Relaxed structures: NbW6Mo5

Films of NbW6Mo5 with (001) faces were cut to different thicknesses. Each has the bulk's composition, and bare surfaces. Indices refer to the conventional cell of the ordered crystal (Immm). On the cubic axes of the simpler crystal in which Nb and Mo aren't told apart, (001) is of the type {110}. The in-plane lattice was held at the bulk's, and all atoms relaxed.

NbW6Mo5 (Immm), relaxed in PBEsol:
{"group": "Immm", "cell": {"a": 4.456, "b": 6.302, "c": 13.385}, "sites": [["Mo", "2d", 0, 0.5, 0], ["Mo", "4i", 0, 0, 0.3334], ["Mo", "4j", 0, 0.5, 0.3324], ["Nb", "2a", 0, 0, 0], ["W", "4h", 0, 0.2478, 0.5], ["W", "8l", 0, 0.2511, 0.1678]]}

The (001) surface of NbW6Mo5 (Immm), 6.7 Å film, relaxed in r2SCAN:
12
Lattice="6.3415 0 0 0 4.4787 0 0 0 17.4907" pbc="T T F"
Mo 3.171 0 6.546
Mo 0 0 6.561
W 1.572 2.239 6.586
W 4.769 2.239 6.586
W 1.566 0 8.745
W 4.775 0 8.745
Mo 0 2.239 8.745
Nb 3.171 2.239 8.745
Mo 0 0 10.93
Mo 3.171 0 10.944
W 1.572 2.239 10.905
W 4.769 2.239 10.905

The (001) surface of NbW6Mo5 (Immm), 6.7 Å film, relaxed in PBEsol:
12
Lattice="6.3025 0 0 0 4.4555 0 0 0 17.4907" pbc="T T F"
Mo 0 0 6.585
Mo 3.151 0 6.568
W 1.563 2.228 6.591
W 4.74 2.228 6.591
W 1.561 0 8.745
W 4.742 0 8.745
Mo 0 2.228 8.745
Nb 3.151 2.228 8.745
Mo 0 0 10.906
Mo 3.151 0 10.922
W 1.563 2.228 10.899
W 4.74 2.228 10.899

The (001) surface of NbW6Mo5 (Immm), 13.4 Å film, relaxed in r2SCAN:
24
Lattice="6.3415 0 0 0 4.4787 0 0 0 24.1831" pbc="T T F"
Mo 0 0 6.53
Mo 3.171 0 6.525
W 1.567 2.239 6.582
W 4.774 2.239 6.582
W 1.57 0 8.712
W 4.771 0 8.712
Mo 0 2.239 8.714
Nb 3.171 2.239 8.733
Mo 0 0 10.963
Mo 3.171 0 10.984
W 1.579 2.239 10.985
W 4.762 2.239 10.985
W 1.592 0 13.198
W 4.75 0 13.198
Mo 0 2.239 13.2
Mo 3.171 2.239 13.22
Nb 0 0 15.45
Mo 3.171 0 15.469
W 1.601 2.239 15.471
W 4.741 2.239 15.471
W 1.604 0 17.601
W 4.738 0 17.601
Mo 0 2.239 17.658
Mo 3.171 2.239 17.653

The (001) surface of NbW6Mo5 (Immm), 13.4 Å film, relaxed in PBEsol:
24
Lattice="6.3025 0 0 0 4.4555 0 0 0 24.1831" pbc="T T F"
Mo 0 0 6.57
Mo 3.151 0 6.563
W 1.558 2.228 6.613
W 4.744 2.228 6.613
W 1.563 0 8.733
W 4.74 0 8.733
Mo 0 2.228 8.736
Nb 3.151 2.228 8.754
Mo 0 0 10.97
Mo 3.151 0 10.99
W 1.57 2.228 10.99
W 4.732 2.228 10.99
W 1.581 0 13.193
W 4.722 0 13.193
Mo 0 2.228 13.193
Mo 3.151 2.228 13.213
Nb 0 0 15.429
Mo 3.151 0 15.447
W 1.589 2.228 15.451
W 4.714 2.228 15.451
W 1.593 0 17.57
W 4.71 0 17.57
Mo 0 2.228 17.62
Mo 3.151 2.228 17.613

The (001) surface of NbW6Mo5 (Immm), 20.1 Å film, relaxed in r2SCAN:
36
Lattice="6.3415 0 0 0 4.4787 0 0 0 30.8754" pbc="T T F"
Mo 0 0 6.508
Mo 3.171 0 6.507
W 1.569 2.239 6.555
W 4.773 2.239 6.555
W 1.569 0 8.692
W 4.772 0 8.692
Mo 0 2.239 8.692
Nb 3.171 2.239 8.713
Mo 0 0 10.943
Mo 3.171 0 10.962
W 1.579 2.239 10.966
W 4.763 2.239 10.966
W 1.593 0 13.178
W 4.749 0 13.178
Mo 0 2.239 13.181
Mo 3.171 2.239 13.196
Nb 0 0 15.438
Mo 3.171 0 15.438
W 1.601 2.239 15.438
W 4.74 2.239 15.438
W 1.593 0 17.697
W 4.749 0 17.697
Mo 0 2.239 17.695
Mo 3.171 2.239 17.679
Mo 0 0 19.933
Mo 3.171 0 19.913
W 1.579 2.239 19.91
W 4.763 2.239 19.91
W 1.569 0 22.183
W 4.772 0 22.183
Mo 0 2.239 22.183
Nb 3.171 2.239 22.163
W 1.569 2.239 24.321
W 4.773 2.239 24.321
Mo 0 0 24.367
Mo 3.171 0 24.369

The (001) surface of NbW6Mo5 (Immm), 20.1 Å film, relaxed in PBEsol:
36
Lattice="6.3025 0 0 0 4.4555 0 0 0 30.8754" pbc="T T F"
Mo 0 0 6.568
Mo 3.151 0 6.564
W 1.559 2.228 6.607
W 4.743 2.228 6.607
W 1.562 0 8.735
W 4.741 0 8.735
Mo 0 2.228 8.736
Nb 3.151 2.228 8.754
Mo 0 0 10.97
Mo 3.151 0 10.989
W 1.57 2.228 10.991
W 4.732 2.228 10.991
W 1.582 0 13.194
W 4.721 0 13.194
Mo 0 2.228 13.195
Mo 3.151 2.228 13.21
Nb 0 0 15.438
Mo 3.151 0 15.438
W 1.589 2.228 15.438
W 4.713 2.228 15.438
W 1.582 0 17.681
W 4.721 0 17.681
Mo 0 2.228 17.681
Mo 3.151 2.228 17.665
Mo 0 0 19.905
Mo 3.151 0 19.886
W 1.57 2.228 19.884
W 4.732 2.228 19.884
W 1.562 0 22.141
W 4.741 0 22.141
Mo 0 2.228 22.139
Nb 3.151 2.228 22.122
Mo 0 0 24.307
Mo 3.151 0 24.311
W 1.559 2.228 24.269
W 4.743 2.228 24.269
